Relaxed structures: Sn9Si3O16

One point defect at a time was put into Sn9Si3O16: O vacancy (site 5 of 6); Sn vacancy (site 2 of 3); H interstitial. The perfect cell has 28 atoms. Its lattice was held, and the atoms relaxed.

A neutral O vacancy (site 5 of 6) in Sn9Si3O16 (C222), 28-atom cell, relaxed in r2SCAN:
27
Lattice="0 0 5.7275 8.3843 -0.0872 0 -0.0872 8.3843 0" pbc="T T T"
O 4.955 7.389 0.036
O 0.72 5.307 0.131
Sn 2.924 5.512 0.132
Sn 1.344 1.384 0.211
O 7.687 3.182 0.294
O 5.388 1.208 1.446
Si 8.073 4.372 1.432
O 6.896 5.55 1.432
O 2.854 7.145 1.418
Si 4.186 8.259 1.432
O 0.88 4.846 2.57
Sn 7.02 1.138 2.731
Sn 2.765 2.804 2.653
O 7.226 3.342 2.733
O 5.057 7.491 2.828
O 3.323 0.631 2.933
Sn 5.357 5.309 2.889
Sn 1.468 7.505 2.977
O 5.568 1.08 4.276
O 1.415 2.734 4.296
Sn -0.032 4.181 4.296
O 6.88 5.565 4.296
O 2.981 6.965 4.315
Si 4.202 8.244 4.296
Sn 5.028 2.593 5.614
O 3.517 0.825 5.658
Sn 7.137 7.088 5.703

A neutral O vacancy (site 5 of 6) in Sn9Si3O16 (C222), 28-atom cell, relaxed in PBEsol:
27
Lattice="0 0 5.7391 8.3419 -0.0827 0 -0.0827 8.3419 0" pbc="T T T"
O 4.926 7.343 0.042
O 0.724 5.269 0.147
Sn 2.95 5.467 0.138
Sn 1.313 1.371 0.22
O 7.622 3.147 0.286
Si 8.043 4.346 1.435
O 6.859 5.53 1.435
O 2.82 7.112 1.417
Si 4.153 8.236 1.435
O 5.36 1.227 1.453
Sn 2.759 2.816 2.65
O 0.9 4.85 2.584
Sn 7.005 1.097 2.731
O 7.203 3.322 2.723
O 5.046 7.462 2.828
O 3.297 0.642 2.937
Sn 5.313 5.272 2.887
Sn 1.426 7.435 2.983
O 5.561 1.074 4.297
O 1.418 2.712 4.304
Sn -0.032 4.161 4.304
O 6.839 5.55 4.304
O 2.972 6.911 4.312
Si 4.181 8.208 4.304
Sn 5.037 2.621 5.626
O 3.488 0.833 5.672
Sn 7.116 7.076 5.722

A neutral Sn vacancy (site 2 of 3) in Sn9Si3O16 (C222), 28-atom cell, relaxed in r2SCAN:
27
Lattice="0 0 5.7275 8.3843 -0.0872 0 -0.0872 8.3843 0" pbc="T T T"
O 3.325 0.961 0.002
Sn 5.357 2.73 0
O 4.712 7.495 0.014
Sn 1.146 1.312 0.052
Sn 3.102 5.708 0.059
O 7.597 3.015 0.175
O 0.885 5.087 0.179
Si 4.137 -0.006 1.389
O 5.398 1.222 1.438
O 7.166 5.31 1.375
O 2.72 7.206 1.438
O 1.396 2.864 1.462
Si 0.026 4.148 1.452
Sn 5.675 5.56 2.618
O 7.481 3.158 2.715
Sn 6.962 1.009 2.813
O 0.983 5.007 2.757
O 4.947 7.495 2.775
O 3.307 0.811 2.885
Sn 2.885 2.952 2.888
Sn 1.207 7.191 2.852
O 5.441 1.175 4.288
O 1.457 2.753 4.317
Sn 8.283 4.154 4.335
O 6.634 5.342 4.302
O 2.788 7.114 4.262
Si 4.128 -0.007 4.37

A neutral Sn vacancy (site 2 of 3) in Sn9Si3O16 (C222), 28-atom cell, relaxed in PBEsol:
27
Lattice="0 0 5.7391 8.3419 -0.0827 0 -0.0827 8.3419 0" pbc="T T T"
O 3.324 0.976 0
Sn 5.314 2.764 0.009
Sn 1.137 1.279 0.077
O 7.536 3.007 0.201
O 0.904 5.074 0.188
Si 4.129 -0.003 1.373
O 5.407 1.219 1.421
O 7.204 5.346 1.448
O 2.739 7.13 1.423
O 1.373 2.856 1.471
Si 0.039 4.134 1.469
Sn 5.608 5.453 2.628
O 7.423 3.14 2.727
Sn 6.937 1.002 2.826
O 1.031 4.971 2.795
Sn 1.193 7.154 2.798
O 4.943 7.494 2.808
O 3.276 0.812 2.857
Sn 2.856 2.964 2.912
Si 4.122 -0.009 4.33
O 5.418 1.224 4.283
O 1.406 2.705 4.329
O 2.733 7.109 4.256
Sn 8.23 4.141 4.362
O 6.546 5.266 4.361
Sn 3.109 5.655 5.734
O 4.704 7.447 5.719

A neutral H interstitial in Sn9Si3O16 (C222), 28-atom cell, spin-polarized, relaxed in r2SCAN:
29
Lattice="0 0 5.7275 8.3843 -0.0872 0 -0.0872 8.3843 0" pbc="T T T"
O 3.417 0.871 0.045
Sn 1.219 1.298 0.016
Sn 7.078 6.999 0.016
O 4.881 7.426 0.045
Sn 5.249 2.744 0.09
O 7.48 3.143 0.134
O 0.817 5.154 0.134
Sn 3.048 5.553 0.09
O 1.203 2.864 1.422
Si -0.044 4.192 1.411
O 7.094 5.433 1.422
Si 4.192 -0.044 1.471
O 5.456 1.172 1.462
O 2.841 7.125 1.462
Sn 2.846 2.935 2.747
O 7.336 3.284 2.695
O 0.961 5.014 2.695
Sn 5.451 5.362 2.747
O 3.294 0.748 2.895
Sn 6.961 1.054 2.888
Sn 1.336 7.243 2.888
O 5.003 7.549 2.895
H 4.149 4.149 4.062
Si 4.192 -0.044 4.337
O 5.432 1.223 4.335
O 1.455 2.749 4.277
Sn -0.044 4.192 4.277
O 6.842 5.548 4.277
O 2.866 7.074 4.335

A neutral H interstitial in Sn9Si3O16 (C222), 28-atom cell, spin-polarized, relaxed in PBEsol:
29
Lattice="0 0 5.7391 8.3419 -0.0827 0 -0.0827 8.3419 0" pbc="T T T"
O 3.401 0.885 0.043
Sn 1.196 1.273 0.014
Sn 7.063 6.986 0.014
O 4.858 7.374 0.043
Sn 5.207 2.745 0.086
O 7.439 3.115 0.133
O 0.82 5.144 0.133
Sn 3.052 5.514 0.086
O 1.196 2.84 1.424
Si -0.041 4.171 1.411
O 7.063 5.42 1.424
Si 4.171 -0.041 1.472
O 5.439 1.171 1.459
O 2.82 7.088 1.459
Sn 2.843 2.947 2.748
O 7.278 3.275 2.695
O 0.981 4.985 2.695
Sn 5.416 5.313 2.748
O 3.265 0.748 2.895
Sn 6.946 1.036 2.892
Sn 1.314 7.224 2.892
O 4.994 7.511 2.895
H 4.13 4.13 4.168
Si 4.171 -0.041 4.339
O 5.413 1.222 4.342
O 1.447 2.725 4.282
Sn -0.041 4.171 4.283
O 6.812 5.534 4.282
O 2.846 7.037 4.342
